Relaxed structures from a DFT study of P on O's site in HfZrO4 (Cmmm)

They can include metastable forms and reference structures, such as a clean host or a free molecule. Learned potentials proposed many of the starting structures, and made any amorphous part.

A periodic cell (Hf12O47PZr12, charge +2, atomic moments summing to 0.6 μB), relaxed in r2SCAN:
72
Lattice="6.855 -6.8707 0 -6.855 -6.8707 0 0 0 -9.7154" pbc="T T T"
O 1.388 -10.366 -9.702
O -4.868 -6.853 -9.698
O 2.035 -6.781 -9.669
O 1.409 -3.485 -9.714
P -1.077 -12.078 -8.189
Zr 0.241 -9.955 -8.055
O 3.312 -9.065 -8.086
O -3.489 -9.032 -8.097
O -0.066 -8.019 -8.096
Zr 3.369 -7.07 -8.11
Zr -3.481 -6.881 -8.099
O -0.063 -5.484 -8.095
O 4.126 -4.895 -8.123
O -3.392 -4.79 -8.1
Zr 0.079 -3.433 -8.091
O 0.053 -1.304 -8.086
O -2.143 -6.873 -6.466
O -4.853 -6.835 -6.492
O 2.047 -6.787 -6.532
O 1.416 -3.492 -6.481
O -1.3 -3.392 -6.476
O 1.396 -10.363 -6.442
Hf -3.336 -10.185 -6.39
O -1.306 -10.033 -6.426
O 4.723 -7.057 -6.449
Hf -0.067 -6.77 -6.443
Hf -3.356 -3.506 -6.446
Hf -0.056 -0.181 -6.356
O -0.084 -12.435 -4.903
O 3.396 -9 -4.871
O 0.042 -8.169 -4.883
Zr 3.359 -6.887 -4.863
O 3.505 -4.756 -4.899
Zr 0.001 -10.304 -4.849
O -3.458 -8.979 -4.816
Zr -3.482 -6.846 -4.841
O -0.058 -5.542 -4.816
O -3.398 -4.772 -4.842
Zr 0.036 -3.481 -4.836
O -0.003 -1.357 -4.784
O 2.029 -6.857 -3.255
Hf -0.073 -13.66 -3.235
O -1.323 -10.302 -3.22
O 1.351 -10.339 -3.234
Hf 3.436 -10.279 -3.242
O -2.136 -6.908 -3.234
Hf -0.056 -6.942 -3.236
O 4.709 -6.865 -3.242
O -4.836 -6.815 -3.241
O 1.384 -3.501 -3.237
Hf 3.456 -3.51 -3.236
O -1.33 -3.44 -3.242
O -3.445 -8.983 -1.651
O -0.054 -5.545 -1.659
O -0.014 -1.368 -1.726
O -0.076 -12.45 -1.569
Zr 0.032 -10.316 -1.602
O 3.351 -9.013 -1.623
O 0.032 -8.18 -1.582
Zr 3.343 -6.894 -1.629
Zr -3.5 -6.845 -1.632
O -3.399 -4.77 -1.631
O 3.493 -4.763 -1.577
Zr 0.025 -3.481 -1.645
Hf -3.354 -10.196 -0.082
O 4.68 -7.174 -0.08
Hf -0.091 -0.218 -0.104
O -1.299 -10.109 -0.009
O -2.148 -6.875 -0.013
Hf -0.074 -6.771 -0.029
Hf -3.363 -3.492 -0.03
O -1.302 -3.382 0.001

A periodic cell (Hf12O47PZr12, charge +5), relaxed in r2SCAN:
72
Lattice="6.855 -6.8707 0 -6.855 -6.8707 0 0 0 -9.7154" pbc="T T T"
O -1.349 -10.407 -9.671
O 2.063 -6.857 -9.71
O -2.1 -6.826 -9.697
O 1.398 -10.682 -9.595
O -4.917 -6.479 -9.567
P 1.589 -12.028 -8.704
O -3.779 -4.85 -8.152
O -3.361 -9.046 -8.085
O 3.385 -9.005 -8.117
O -0.116 -8.106 -8.075
Zr 3.396 -6.855 -8.079
O -0.006 -5.52 -8.088
O 3.386 -4.774 -8.082
Zr 0.022 -3.447 -8.079
O 0.025 -1.254 -8.119
Zr -0.274 -10.036 -7.979
Zr -3.166 -7.088 -7.98
O 1.267 -10.29 -6.573
O -4.744 -6.898 -6.561
O 2.106 -6.869 -6.459
O 4.832 -6.84 -6.518
O -1.415 -3.456 -6.521
O -1.41 -10.373 -6.412
Hf 3.374 -10.19 -6.417
O -2.041 -6.82 -6.394
Hf 0.072 -6.78 -6.407
Hf 3.33 -3.51 -6.413
O 1.286 -3.417 -6.449
Hf 0.033 -0.187 -6.362
O 0.054 -12.461 -4.914
O -3.466 -8.957 -4.881
O 0.015 -8.231 -4.895
O -3.503 -4.731 -4.892
Zr 0.046 -10.337 -4.846
O 3.383 -8.97 -4.849
Zr -3.508 -6.846 -4.841
Zr 3.49 -6.826 -4.847
O -0.003 -5.575 -4.787
O 3.395 -4.746 -4.805
Zr -0.102 -3.508 -4.839
O 0 -1.357 -4.814
O 2.074 -6.891 -3.272
O 1.32 -3.447 -3.277
Hf -0.002 -13.675 -3.249
O 1.299 -10.383 -3.185
O -1.362 -10.322 -3.246
Hf -3.48 -10.214 -3.241
Hf 0.02 -7 -3.24
O -2.092 -6.891 -3.244
O -4.768 -6.812 -3.186
O 4.779 -6.848 -3.22
Hf -3.46 -3.471 -3.246
O -1.387 -3.467 -3.219
Zr -0.133 -10.368 -1.662
O 3.361 -8.942 -1.661
Zr -3.324 -6.818 -1.671
Zr 3.346 -6.793 -1.667
O -0.021 -5.606 -1.656
Zr 0.051 -3.55 -1.679
O 0.016 -1.405 -1.733
O -3.466 -8.93 -1.55
O -3.391 -4.712 -1.57
O 3.406 -4.723 -1.645
O -0.059 -12.497 -1.545
O 0.012 -8.268 -1.539
Hf -0.192 -0.302 -0.178
Hf 3.589 -10.108 -0.108
O 4.727 -6.92 -0.012
Hf 0.019 -6.81 -0.02
Hf 3.382 -3.492 -0.014
O 1.331 -3.435 -0.004
O -1.307 -3.347 -0.011

A periodic cell (Hf12O47PZr12, charge +4, atomic moments summing to 0.6 μB), relaxed in r2SCAN:
72
Lattice="6.855 -6.8707 0 -6.855 -6.8707 0 0 0 -9.7154" pbc="T T T"
O 1.386 -10.703 -9.678
O -1.364 -10.326 -9.689
O -2.09 -6.852 -9.709
O 2.062 -6.855 -9.707
O 1.332 -3.437 -9.714
O -4.863 -6.513 -9.527
P 1.488 -12.038 -8.709
O -3.788 -4.828 -8.181
O -3.407 -9.027 -8.083
O 3.39 -9.001 -8.123
O -0.063 -8.155 -8.082
Zr 3.393 -6.855 -8.082
O -0.01 -5.542 -8.083
O 3.394 -4.77 -8.089
Zr 0.025 -3.461 -8.081
O 0.005 -1.272 -8.105
Zr -0.188 -10.128 -7.989
Zr -3.19 -7.062 -8.001
O -4.755 -6.879 -6.552
O 1.302 -10.192 -6.459
O 2.106 -6.876 -6.454
O 4.823 -6.834 -6.515
O -1.406 -3.465 -6.526
O 1.297 -3.433 -6.451
O -1.391 -10.399 -6.441
Hf 3.37 -10.202 -6.427
O -2.047 -6.824 -6.408
Hf 0.064 -6.829 -6.418
Hf 3.348 -3.5 -6.425
Hf 0.026 -0.172 -6.361
O 0.04 -12.46 -4.904
O -3.456 -8.957 -4.883
O -0.026 -8.222 -4.868
O -3.481 -4.732 -4.885
Zr 0.028 -10.334 -4.837
O 3.432 -8.967 -4.848
Zr -3.498 -6.841 -4.847
Zr 3.49 -6.834 -4.843
O -0.004 -5.579 -4.81
O 3.404 -4.746 -4.815
Zr -0.103 -3.515 -4.846
O -0.003 -1.364 -4.832
O 2.071 -6.887 -3.275
O 1.319 -3.456 -3.283
Hf -0.004 -13.696 -3.232
O 1.306 -10.359 -3.198
O -1.378 -10.31 -3.235
Hf 3.395 -10.327 -3.244
Hf -3.481 -10.225 -3.244
Hf 0.01 -6.971 -3.233
O -2.098 -6.881 -3.232
O 4.774 -6.861 -3.213
O -4.769 -6.816 -3.204
O -1.379 -3.458 -3.215
Zr -0.128 -10.368 -1.659
Zr -3.352 -6.821 -1.664
Zr 3.341 -6.804 -1.662
Zr 0.052 -3.52 -1.67
O 0.056 -1.377 -1.704
O -0.067 -12.476 -1.593
O 3.358 -8.95 -1.642
O -3.493 -8.932 -1.566
O 0.026 -8.255 -1.558
O -0.009 -5.592 -1.639
O -3.386 -4.726 -1.59
O 3.401 -4.726 -1.64
Hf 3.574 -10.15 -0.094
Hf -0.189 -0.235 -0.116
O 4.717 -6.906 -0.012
Hf 0.015 -6.837 -0.014
Hf 3.394 -3.475 -0.013
O -1.315 -3.381 -0.008

A periodic cell (Hf12O47PZr12, charge +5), relaxed in r2SCAN:
72
Lattice="6.855 -6.8707 0 -6.855 -6.8707 0 0 0 -9.7154" pbc="T T T"
O -1.989 -6.955 -9.673
O 2.12 -6.847 -9.662
O 1.263 -3.581 -9.66
Hf 3.291 -3.631 -9.666
Hf 3.415 -10.254 -9.629
O 1.311 -10.234 -9.637
Hf 6.667 -6.962 -9.64
Hf 0.125 -6.647 -9.608
O 0.003 -12.383 -8.186
O -3.533 -8.973 -8.165
Zr -0.1 -10.209 -8.088
O 3.397 -9.016 -8.054
O 0.03 -8.131 -8.106
O -3.489 -4.834 -8.143
O 0.106 -1.275 -8.094
Zr -3.244 -6.914 -7.971
Zr 3.444 -6.899 -8.018
O -0.048 -5.506 -7.985
O 3.471 -4.785 -8.016
Zr -0.078 -3.403 -8.047
Hf 0.092 -13.603 -6.494
Hf 3.324 -10.394 -6.466
O 1.231 -10.317 -6.463
O -1.421 -10.181 -6.476
O 4.85 -6.904 -6.488
O -1.436 -3.427 -6.475
O 1.282 -3.41 -6.46
Hf 3.339 -3.369 -6.457
O -2.065 -6.946 -6.388
Hf 0.075 -6.918 -6.44
O 2.127 -6.878 -6.438
O -4.697 -6.841 -6.44
O 3.401 -9.005 -4.89
Zr 3.524 -6.888 -4.885
O -0.027 -5.509 -4.907
O 3.486 -4.782 -4.902
Zr -0.095 -3.423 -4.881
O 0.068 -1.284 -4.886
O -0.06 -12.39 -4.798
Zr -0.129 -10.228 -4.841
O -3.524 -8.994 -4.756
O 0.044 -8.154 -4.802
Zr -3.397 -6.906 -4.758
O -3.436 -4.797 -4.814
O 1.301 -10.264 -3.299
Hf 3.407 -10.247 -3.316
O 2.137 -6.853 -3.274
Hf 0.128 -6.685 -3.305
Hf 3.293 -3.623 -3.251
O 1.262 -3.545 -3.268
Hf -0.091 -0.103 -3.334
O -1.975 -6.983 -3.206
O 4.79 -6.89 -3.175
O -1.4 -3.4 -3.198
O -1.438 -10.047 -3.017
O -4.783 -6.679 -3.042
Zr 0.204 -10.22 -1.609
O -3.747 -9.171 -1.596
O 3.348 -9.049 -1.609
Zr -2.108 -8.125 -1.566
O 0.005 -8.113 -1.592
Zr 3.354 -6.953 -1.617
O 0.003 -5.513 -1.608
O 3.423 -4.871 -1.599
O -3.814 -4.807 -1.623
Zr -0.015 -3.403 -1.608
O 0.04 -1.274 -1.597
O 0.507 -12.428 -1.542
P -4.723 -6.094 -1.548
O -1.442 -10.027 -0.189
O 4.753 -6.905 -0.006
O -1.397 -3.408 -0.009

A periodic cell (Hf12O47PZr12, atomic moments summing to 0.6 μB), relaxed in r2SCAN:
72
Lattice="6.855 -6.8707 0 -6.855 -6.8707 0 0 0 -9.7154" pbc="T T T"
O 1.317 -10.309 -9.71
O 2.055 -6.859 -9.703
P -4.829 -6.155 -9.615
O 3.397 -9.008 -8.15
O -0.188 -12.405 -8.073
Zr -0.064 -10.316 -8.085
O -3.398 -8.99 -8.099
O -0.046 -8.182 -8.057
Zr 3.381 -6.918 -8.066
O -0.046 -5.563 -8.094
O 3.411 -4.766 -8.086
Zr -0.044 -3.455 -8.096
O -0.064 -1.329 -8.11
Zr -3.108 -6.962 -8
O -3.198 -4.76 -7.995
O 1.345 -10.335 -6.516
Hf 3.441 -10.273 -6.492
Hf -6.808 -6.858 -6.503
O -4.735 -6.873 -6.519
O 2.097 -6.853 -6.455
O 4.781 -6.898 -6.488
O 1.349 -3.432 -6.517
Hf 3.418 -3.447 -6.464
O -1.355 -10.274 -6.437
Hf 0.052 -6.843 -6.436
O -1.326 -3.379 -6.44
O -2.011 -6.842 -6.291
O 0.01 -12.417 -4.861
Zr 0.043 -10.298 -4.856
O -3.495 -8.966 -4.862
O 3.418 -8.942 -4.884
O 0.079 -8.197 -4.858
Zr -3.529 -6.82 -4.854
Zr 3.499 -6.847 -4.859
O -3.46 -4.721 -4.857
Zr 0.047 -3.397 -4.861
O 0.059 -1.291 -4.869
O 0.056 -5.518 -4.84
O 3.434 -4.742 -4.844
O -1.351 -10.25 -3.273
Hf 3.45 -10.237 -3.258
O -2.04 -6.881 -3.335
Hf 0.026 -6.874 -3.257
O 2.085 -6.864 -3.273
O -1.313 -3.318 -3.29
Hf 0.007 -13.727 -3.231
Hf -3.434 -10.265 -3.235
O 1.353 -10.344 -3.204
O 4.763 -6.929 -3.222
O -4.765 -6.833 -3.176
O 1.349 -3.424 -3.207
O -3.101 -4.714 -1.776
O -0.231 -12.413 -1.666
Zr -3.238 -6.854 -1.694
Zr -0.051 -10.338 -1.625
O -3.433 -8.957 -1.598
O 3.372 -8.996 -1.578
O 0.012 -8.197 -1.64
Zr 3.341 -6.901 -1.649
O -0.014 -5.561 -1.621
O 3.405 -4.754 -1.637
Zr -0.043 -3.465 -1.63
O -0.007 -1.324 -1.603
O -1.378 -10.274 -0.003
O -2.008 -6.969 -0.022
Hf 6.567 -6.968 -0.013
Hf 0.041 -6.914 -0.003
O 4.615 -6.812 -0.009
Hf -3.449 -3.615 -0.027
Hf 3.39 -3.481 -0.005
O -1.359 -3.412 -0.004
O 1.321 -3.434 0

A periodic cell (Hf12O47PZr12, atomic moments summing to 0.5 μB), relaxed in r2SCAN:
72
Lattice="6.855 -6.8707 0 -6.855 -6.8707 0 0 0 -9.7154" pbc="T T T"
O -1.97 -6.89 -9.712
Hf 6.484 -6.888 -9.714
O -0.177 -12.414 -8.096
Zr -0.028 -10.322 -8.095
O -3.341 -8.973 -8.081
O 3.392 -8.992 -8.113
O -0.013 -8.192 -8.077
Zr 3.333 -6.875 -8.05
O -0.015 -5.555 -8.083
O -3.305 -4.765 -8.067
O 3.394 -4.753 -8.105
Zr -0.025 -3.428 -8.094
O -0.141 -1.33 -8.103
Zr -3.094 -6.881 -8.007
Hf -3.423 -10.306 -6.473
O -1.343 -10.296 -6.451
O 1.349 -10.346 -6.508
Hf -6.803 -6.869 -6.504
O -4.745 -6.871 -6.527
O 4.773 -6.879 -6.508
Hf -3.421 -3.432 -6.475
O -1.339 -3.433 -6.452
O 1.35 -3.401 -6.506
Hf 0.046 -6.869 -6.444
O 2.093 -6.87 -6.423
O -2.001 -6.864 -6.285
O 0.01 -12.434 -4.858
Zr 0.03 -10.319 -4.859
O -3.472 -8.99 -4.859
O 3.433 -8.979 -4.86
O 0.083 -8.214 -4.86
Zr -3.543 -6.865 -4.858
Zr 3.537 -6.871 -4.86
O 0.084 -5.525 -4.859
O 3.435 -4.76 -4.859
O -3.47 -4.746 -4.859
Zr 0.029 -3.418 -4.859
O 0.014 -1.305 -4.858
O -1.999 -6.865 -3.438
O -1.344 -10.297 -3.269
Hf 0.049 -6.87 -3.276
O 2.095 -6.87 -3.293
O -1.339 -3.432 -3.268
Hf -3.424 -10.305 -3.245
O 1.348 -10.345 -3.209
Hf -6.8 -6.869 -3.21
O -4.744 -6.871 -3.19
O 4.774 -6.88 -3.213
Hf -3.422 -3.431 -3.244
O 1.349 -3.402 -3.21
Zr -3.081 -6.88 -1.709
Zr 3.339 -6.875 -1.67
O -3.299 -4.765 -1.653
O -0.181 -12.414 -1.622
Zr -0.031 -10.323 -1.623
O -3.335 -8.972 -1.638
O 3.393 -8.992 -1.606
O -0.019 -8.191 -1.641
O -0.021 -5.556 -1.636
O 3.396 -4.752 -1.614
Zr -0.027 -3.428 -1.623
O -0.144 -1.33 -1.614
O 1.338 -10.362 -0.003
Hf -3.443 -10.285 -0.002
O -1.36 -10.294 0
Hf 0.059 -6.877 -0.002
O 2.047 -6.871 -0.004
O 4.537 -6.862 0
P -4.841 -6.748 -0.009
Hf -3.438 -3.48 -0.002
O -1.355 -3.439 0
O 1.337 -3.396 -0.002

A periodic cell (Hf24O95PZr24, charge -1), relaxed in r2SCAN:
144
Lattice="-13.71 0 0 -6.855 -6.8707 9.7154 -6.855 6.8707 9.7154" pbc="T T T"
Zr -10.084 -0.055 1.679
Zr -3.465 0.016 1.659
Hf -13.688 0.028 3.221
O -11.614 0.008 3.23
O -15.81 -0.033 3.259
Hf -6.835 0.006 3.271
O -4.778 0.019 3.265
O -8.884 -0.011 3.393
O -10.332 -2.114 4.848
O -3.448 -2.1 4.832
O -13.69 -1.307 4.844
Zr -13.682 -3.415 4.853
Zr -6.837 -3.433 4.868
O -6.813 -1.326 4.877
Zr -17.128 0 4.875
Zr -10.338 0.018 4.876
O -13.721 1.324 4.862
O -6.829 1.339 4.878
O -10.305 2.124 4.876
O -3.437 2.111 4.854
O -8.226 -3.383 6.443
O -15.04 -3.329 6.411
O -5.518 -3.494 6.516
Hf -17.131 -3.404 6.48
O -12.381 -3.441 6.494
Hf -10.306 -3.413 6.472
O -15.8 -0.031 6.492
Hf -13.726 -0.013 6.477
O -11.652 0.003 6.508
O -8.951 0.005 6.485
Hf -6.871 0.003 6.485
O -4.782 -0.017 6.493
Hf -17.135 3.413 6.48
O -15.054 3.437 6.461
O -12.367 3.435 6.484
Hf -10.279 3.441 6.477
O -8.199 3.432 6.479
O -5.503 3.448 6.509
O -16.799 -4.754 7.93
O -7.12 -5.53 8.046
O -13.737 -5.557 8.083
O -10.315 -4.749 8.087
Zr -6.922 -3.452 8.1
Zr -13.793 -3.44 8.095
O -17.186 -2.169 8.137
O -10.31 -2.105 8.101
O -13.726 -1.324 8.103
O -6.897 -1.322 8.085
Zr -17.157 -0.084 8.111
Zr -10.286 0.006 8.102
O -13.726 1.323 8.093
O -6.864 1.321 8.11
O -17.141 2.081 8.094
O -10.288 2.121 8.105
Zr -13.721 3.432 8.09
Zr -6.865 3.421 8.097
O -17.105 4.734 8.095
O -10.298 4.772 8.1
O -6.91 5.544 8.1
O -13.705 5.55 8.071
O -9.072 -6.83 9.715
P -18.522 -6.114 9.718
Hf -17.218 -3.72 9.716
O -15.095 -3.449 9.715
O -12.419 -3.44 9.716
Hf -10.346 -3.434 9.716
O -8.261 -3.408 9.715
O -19.282 -3.337 9.716
O -18.504 -0.008 9.715
O -15.801 -0.014 9.715
Hf -13.722 -0.002 9.715
O -11.642 0.01 9.715
O -8.946 0.004 9.716
Hf -6.867 -0.035 9.716
O -19.222 3.446 9.716
Hf -17.144 3.381 9.715
O -15.058 3.429 9.715
O -12.377 3.446 9.716
Hf -10.298 3.45 9.716
O -8.213 3.455 9.716
O -15.71 6.745 9.715
Hf -7.091 6.797 9.715
Hf -13.669 6.86 9.715
O -11.642 6.865 9.716
O -13.737 -5.557 11.347
O -10.315 -4.749 11.344
Zr -20.633 -3.452 11.331
Zr -13.794 -3.44 11.336
O -17.187 -2.17 11.294
O -10.31 -2.105 11.33
O -20.608 -1.321 11.347
O -13.726 -1.324 11.328
Zr -17.157 -0.084 11.32
Zr -10.286 0.006 11.329
O -20.574 1.321 11.321
O -13.726 1.323 11.338
O -17.141 2.081 11.337
O -10.288 2.121 11.326
Zr -20.575 3.421 11.334
Zr -13.721 3.432 11.341
O -17.105 4.733 11.336
O -10.298 4.772 11.332
O -20.619 5.544 11.331
O -20.833 -5.53 11.386
O -13.706 5.55 11.361
O -16.798 -4.754 11.501
O -19.228 -3.495 12.915
O -12.381 -3.441 12.937
O -22.661 0.006 12.946
Hf -20.581 0.004 12.946
O -18.491 -0.017 12.938
O -15.8 -0.031 12.939
O -11.652 0.003 12.923
O -19.213 3.448 12.922
O -12.367 3.434 12.948
O -21.936 -3.382 12.988
Hf -17.13 -3.405 12.951
Hf -10.306 -3.413 12.959
O -15.04 -3.329 13.02
Hf -13.726 -0.013 12.954
O -21.909 3.432 12.952
Hf -17.135 3.412 12.951
O -15.055 3.437 12.969
Hf -10.279 3.441 12.954
Zr -20.546 -3.432 14.562
Zr -13.681 -3.415 14.578
O -17.159 -2.1 14.598
O -10.332 -2.114 14.583
O -20.522 -1.326 14.554
O -13.689 -1.307 14.587
Zr -17.128 0 14.556
Zr -10.337 0.019 14.555
O -20.54 1.339 14.554
O -13.722 1.324 14.569
O -17.147 2.111 14.577
O -10.304 2.124 14.556
O -22.594 -0.014 16.04
Hf -20.546 0.006 16.16
O -18.488 0.018 16.166
O -15.81 -0.032 16.172
Hf -13.689 0.027 16.209
O -11.614 0.009 16.201
Zr -23.796 -0.053 17.753
Zr -17.176 0.016 17.771

A periodic cell (Hf24O95PZr24, charge +1), relaxed in r2SCAN:
144
Lattice="-13.71 0 0 -6.855 -6.8707 9.7154 -6.855 6.8707 9.7154" pbc="T T T"
Zr -10.131 0.031 1.704
Zr -3.514 0.012 1.663
O -15.825 -0.065 3.249
Hf -13.71 -0.023 3.239
O -11.625 0.028 3.247
Hf -6.85 -0.003 3.27
O -4.795 0.033 3.281
O -8.913 0.021 3.352
O -3.449 -2.103 4.843
O -10.308 -2.101 4.854
O -6.827 -1.353 4.865
O -13.7 -1.335 4.86
Zr -17.118 0.008 4.879
Zr -10.336 0.024 4.896
O -13.733 1.303 4.863
O -6.851 1.307 4.897
O -17.126 2.122 4.875
O -10.284 2.133 4.865
Zr -13.664 3.408 4.892
Zr -6.859 3.423 4.877
O -8.202 -3.426 6.443
O -12.354 -3.465 6.458
O -5.51 -3.525 6.506
Hf -17.121 -3.4 6.471
O -15.029 -3.363 6.454
Hf -10.296 -3.423 6.46
Hf -6.858 -0.054 6.487
O -15.799 -0.036 6.501
Hf -13.725 -0.025 6.486
O -11.645 0.009 6.509
O -8.938 -0.029 6.492
O -4.776 -0.014 6.49
O -15.055 3.448 6.473
O -12.359 3.415 6.497
Hf -10.271 3.446 6.487
O -8.199 3.428 6.49
O -5.507 3.424 6.495
Hf -17.138 3.455 6.481
O -7.157 -5.59 8.043
O -16.846 -4.717 8.002
Zr -6.957 -3.545 8.017
O -13.743 -5.56 8.087
O -10.28 -4.75 8.084
Zr -13.668 -3.449 8.071
O -10.28 -2.12 8.093
O -6.802 -1.408 8.118
O -13.692 -1.338 8.103
Zr -17.155 0.002 8.108
Zr -10.278 0.001 8.107
O -13.733 1.317 8.096
O -6.871 1.269 8.106
O -17.129 2.123 8.096
O -10.267 2.115 8.103
Zr -13.723 3.424 8.104
Zr -6.849 3.356 8.099
O -17.176 4.799 8.117
O -10.312 4.769 8.101
O -13.72 5.548 8.073
O -6.855 5.501 8.098
O -17.216 -2.133 8.158
O -11.683 -6.866 9.716
O -9.112 -6.849 9.715
P -18.699 -5.892 9.719
O -19.071 -4.202 9.719
Hf -16.962 -3.485 9.716
O -12.337 -3.46 9.716
O -14.981 -3.404 9.715
Hf -10.274 -3.433 9.716
O -8.158 -3.406 9.715
Hf -6.857 -0.082 9.716
O -18.493 0.026 9.716
O -15.797 -0.024 9.716
Hf -13.712 -0.01 9.715
O -11.631 0.005 9.716
O -8.931 -0.034 9.716
O -19.221 3.403 9.716
Hf -17.144 3.439 9.716
O -12.374 3.434 9.716
Hf -10.292 3.441 9.716
O -15.066 3.45 9.715
O -8.202 3.468 9.715
Hf -7.168 6.674 9.714
O -15.793 6.775 9.715
Hf -13.719 6.846 9.716
O -13.745 -5.56 11.345
O -10.279 -4.75 11.348
O -17.215 -2.132 11.273
O -10.28 -2.12 11.338
O -20.511 -1.408 11.313
O -13.692 -1.338 11.327
Zr -17.155 0.002 11.323
Zr -10.278 0.001 11.324
O -20.581 1.269 11.325
O -13.733 1.316 11.335
O -17.129 2.124 11.335
O -10.267 2.115 11.328
Zr -20.559 3.357 11.333
Zr -13.724 3.424 11.327
O -17.175 4.798 11.314
O -10.311 4.77 11.331
O -20.565 5.502 11.332
O -20.872 -5.59 11.391
O -16.844 -4.716 11.429
Zr -20.667 -3.547 11.414
Zr -13.669 -3.449 11.36
O -13.722 5.548 11.358
O -19.22 -3.525 12.925
Hf -20.568 -0.054 12.944
O -22.648 -0.029 12.94
O -18.486 -0.013 12.941
O -15.799 -0.036 12.93
Hf -13.725 -0.025 12.944
O -11.645 0.009 12.922
O -21.91 3.428 12.94
O -19.217 3.425 12.937
O -12.36 3.415 12.934
Hf -10.271 3.446 12.945
O -12.354 -3.466 12.973
O -21.912 -3.424 12.989
Hf -17.121 -3.4 12.961
O -15.029 -3.363 12.978
Hf -10.295 -3.423 12.971
O -15.055 3.448 12.958
Hf -17.139 3.454 12.951
Zr -10.335 0.024 14.535
O -20.561 1.307 14.534
Zr -13.664 3.409 14.538
O -17.159 -2.103 14.589
O -10.309 -2.101 14.577
O -20.537 -1.353 14.566
O -13.699 -1.335 14.571
Zr -17.118 0.008 14.553
O -13.733 1.302 14.568
O -17.125 2.122 14.556
O -10.284 2.133 14.566
Zr -20.57 3.423 14.554
O -22.624 0.02 16.082
O -18.506 0.033 16.149
O -15.826 -0.063 16.184
Hf -20.561 -0.004 16.161
Hf -13.713 -0.023 16.191
O -11.625 0.028 16.185
Zr -23.845 0.032 17.727
Zr -17.228 0.012 17.77

A periodic cell (Hf24O95PZr24, charge +3), relaxed in r2SCAN:
144
Lattice="-13.71 0 0 -6.855 -6.8707 9.7154 -6.855 6.8707 9.7154" pbc="T T T"
Zr -10.091 -0.045 1.73
Zr -3.342 0.01 1.661
O -15.708 -0.029 3.235
O -11.551 0.015 3.237
Hf -13.62 0.058 3.217
O -8.873 -0.033 3.262
Hf -6.746 0.012 3.285
O -4.699 0.003 3.253
O -13.658 -1.276 4.843
O -17.071 2.068 4.805
Zr -13.721 -3.37 4.855
Zr -6.872 -3.4 4.858
O -10.3 -2.099 4.866
O -3.435 -2.144 4.862
O -6.815 -1.296 4.874
Zr -17.068 -0.044 4.867
Zr -10.28 0 4.927
O -6.849 1.346 4.861
O -13.722 1.374 4.87
O -10.264 2.107 4.878
Hf -17.159 -3.449 6.426
Hf -17.221 3.246 6.444
O -15.076 -3.455 6.486
O -12.376 -3.429 6.473
Hf -10.285 -3.426 6.486
O -8.213 -3.383 6.465
O -5.526 -3.413 6.468
O -15.762 -0.046 6.489
Hf -13.691 0.018 6.458
O -11.613 0.026 6.501
O -8.919 0.006 6.498
Hf -6.834 0.032 6.492
O -4.737 0.004 6.462
O -5.543 3.346 6.45
O -12.377 3.457 6.457
Hf -10.272 3.453 6.485
O -8.209 3.488 6.489
O -15.129 3.695 6.611
O -13.66 -5.509 8.103
O -6.968 -5.495 8.063
O -17.358 -4.843 8.117
O -10.266 -4.752 8.098
Zr -13.709 -3.382 8.098
Zr -6.869 -3.387 8.092
O -17.121 -2.201 8.096
O -10.298 -2.102 8.103
O -13.686 -1.292 8.096
O -6.836 -1.286 8.104
Zr -17.13 -0.102 8.102
Zr -10.261 0.008 8.137
O -13.732 1.353 8.097
O -6.86 1.35 8.099
O -17.094 1.993 8.098
O -10.299 2.131 8.101
Zr -13.586 3.383 8.097
Zr -6.852 3.46 8.096
O -17.411 4.531 8.101
O -10.299 4.78 8.099
O -13.717 5.645 8.105
O -6.791 5.582 8.098
Zr -15.855 5.724 8.13
O -15.133 3.71 9.584
O -8.878 -6.865 9.718
O -11.515 -6.845 9.725
Hf -6.893 -6.807 9.669
O -15.076 -3.461 9.715
O -19.235 -3.41 9.716
O -12.374 -3.439 9.725
Hf -10.283 -3.424 9.716
O -8.209 -3.403 9.728
Hf -20.554 0.043 9.715
O -18.463 0.002 9.727
O -15.775 -0.048 9.717
Hf -13.696 0.019 9.725
O -11.619 0.027 9.738
O -8.924 0.01 9.74
O -19.249 3.333 9.738
O -12.376 3.46 9.739
Hf -10.27 3.452 9.716
O -8.207 3.492 9.707
Hf -13.507 -6.704 9.798
Hf -17.155 -3.436 9.765
Hf -17.22 3.234 9.75
O -15.59 6.765 9.859
O -20.483 -5.518 11.298
O -17.166 -4.829 11.307
Zr -20.574 -3.39 11.331
Zr -13.717 -3.372 11.34
O -17.157 -2.156 11.348
O -10.299 -2.099 11.337
O -20.547 -1.293 11.331
O -13.683 -1.282 11.34
Zr -17.11 -0.049 11.335
O -20.581 1.355 11.346
O -13.745 1.381 11.311
O -10.265 2.118 11.33
Zr -20.593 3.474 11.345
Zr -13.752 3.527 11.34
O -17.207 4.753 11.26
O -10.272 4.767 11.343
O -20.421 5.611 11.267
O -13.584 5.604 11.348
O -13.643 -5.493 11.403
O -10.26 -4.748 11.351
Zr -10.271 0.008 11.356
O -17.084 2.071 11.396
O -15.082 -3.427 12.941
Hf -10.308 -3.401 12.944
Hf -20.543 0.019 12.928
O -18.456 0.005 12.94
Hf -13.675 0.059 12.946
O -12.389 3.45 12.925
Hf -10.305 3.416 12.932
O -19.232 3.47 12.95
O -15.078 3.525 12.94
Hf -17.171 -3.472 12.983
O -21.928 -3.365 12.961
O -19.247 -3.429 12.986
O -12.377 -3.409 12.962
O -22.64 -0.025 13.014
O -15.757 -0.031 12.951
O -11.601 0.02 12.989
O -21.925 3.487 12.957
Hf -17.166 3.463 12.974
Zr -17.105 0.003 14.529
O -20.518 1.384 14.524
Zr -13.749 -3.415 14.559
Zr -20.617 -3.349 14.57
O -17.141 -2.119 14.557
O -10.356 -2.136 14.644
O -20.458 -1.27 14.574
O -13.639 -1.286 14.582
Zr -23.956 -0.032 14.602
O -13.709 1.355 14.57
O -23.991 2.082 14.573
O -17.126 2.125 14.561
O -22.486 -0.113 16.106
Hf -20.402 0.156 16.119
O -18.402 0.023 16.195
O -15.771 -0.014 16.171
Hf -13.756 0.029 16.168
O -11.626 0.235 16.388
Zr -17.071 0.017 17.799
P -24.751 0.478 17.921
